Trigonal Sb4Te2Se from first principles

This crystal was derived from Bi4Te2Se (R-3m; itself made from Bi4Te3 by substitution) by replacing Bi by Sb.

We optimised the atoms and lattice with plane-wave PBEsol in VASP, keeping the symmetry. For comparison we relaxed it with the machine-learned potential PET-MAD-S 1.6.

Computing times, on virtual CPUs of a shared server
Method | k-points | One run
PBEsol (VASP) | 6×6×6 | 82 s on 1 CPU
r2SCAN (VASP) | 6×6×6 | 5 min on 1 CPU
PET-MAD-S 1.6 | n/a | under 1 s on 1 CPU
One run is the wall time to compute the 7-atom cell from scratch, at fixed geometry with those k-points, plus any analysis of its bands, orbitals and charges, which differs between methods.

The crystal is trigonal (R-3m). Its primitive cell in fractional coordinates:
a, b, c = 4.242, 4.242, 13.57 Å; α, β, γ = 98.99°, 98.99°, 60°
Se 0 0 0
Te 0.5805 0.5805 0.7415
Te 0.4195 0.4195 0.2585
Sb 0.2901 0.2901 0.8704
Sb 0.7099 0.7099 0.1296
Sb 0.1471 0.1471 0.4413
Sb 0.8529 0.8529 0.5587

Formation energy (eV/atom): PBEsol gives −0.128, PET-MAD-S 1.6 gives −0.133
Volume per atom (Å³): PBEsol gives 29.71, PET-MAD-S 1.6 gives 32.89
Bulk modulus (GPa): PET-MAD-S 1.6 gives 21

It has no band gap in PBEsol.

At 0 K, PET-MAD-S 1.6 finds no imaginary vibration in a supercell of 28 atoms.